Crystal record: La4Ti2N4TeS3 (Amm2)

This crystal was derived from La2ZrN2Se2 (I4/mmm) by replacing Zr by Ti, then replacing Se by S, then replacing 25% of the S by Te in an ordered pattern.

VASP relaxed the cell in HSE06, with PBE PAW potentials (N, S, Ti_sv, Te_GW, La), a 520 eV cutoff, Gaussian smearing of 0.1 eV, 25% exact exchange screened at 0.2 1/Å, and energies, forces and stresses corrected to twice the k-points along each axis by r2SCAN's change. A copy was also relaxed with r2SCAN (VASP).

Computing times, on virtual CPUs of a shared Intel Xeon server
Method | k-points | One run
HSE06 (VASP) | 2×2×2 | 6.7 min on 16 CPUs
r2SCAN (VASP) | 6×6×6 | 3.8 min on 16 CPUs
One run is the wall time to compute the 14-atom cell from scratch, at fixed geometry with those k-points, plus any analysis of its bands, orbitals and charges, which differs between methods. Semilocal runs correct the energies, forces and stresses of HSE06 (VASP) for a coarse k-mesh, and a single run's time leaves them out.

Spin-orbit coupling is left out of the properties listed below, though the crystal holds Te. The formation energy's elemental references include the S8 molecule. The HSE06 k-mesh is coarse, which can put its gap about 0.1 eV off.

The crystal is orthorhombic, Amm2 (No. 38), with a = 5.761 Å, b = 5.762 Å, c = 16.142 Å. Its sites are N 8f (0.251, 0.248, 0.4988); Te 2b (1/2, 0, 0.6881); S 2a (0, 0, 0.1585), 2a (0, 0, 0.8419), 2b (1/2, 0, 0.3406); Ti 2a (0, 0, 0.9988), 2b (1/2, 0, 0.4921); La 2b (1/2, 0, 0.8913), 2a (0, 0, 0.3880), 2a (0, 0, 0.6024), 2b (1/2, 0, 0.1030).

At 0 K, the machine-learned potential SevenNet-l3i5 finds a vibration that is very soft or unstable. Its HSE06 energy of mixing from La2TiN2S2 and La2TiN2Te2 in the I4/mmm structure is +31 meV/atom.

Band gap (eV): HSE06 gives 1.26, r2SCAN gives 0.69
Formation energy (eV/atom): HSE06 gives −1.943, r2SCAN gives −2.046
Volume per atom (Å³): HSE06 gives 19.14, r2SCAN gives 19.02
Harmonic-mean hole mass (m_e): r2SCAN gives 0.46

In HSE06 the gap is direct in this ordered cell; the conduction edge is mainly Ti d. PBEsol in the program VASP disagrees on the band gap, giving 0.25 eV.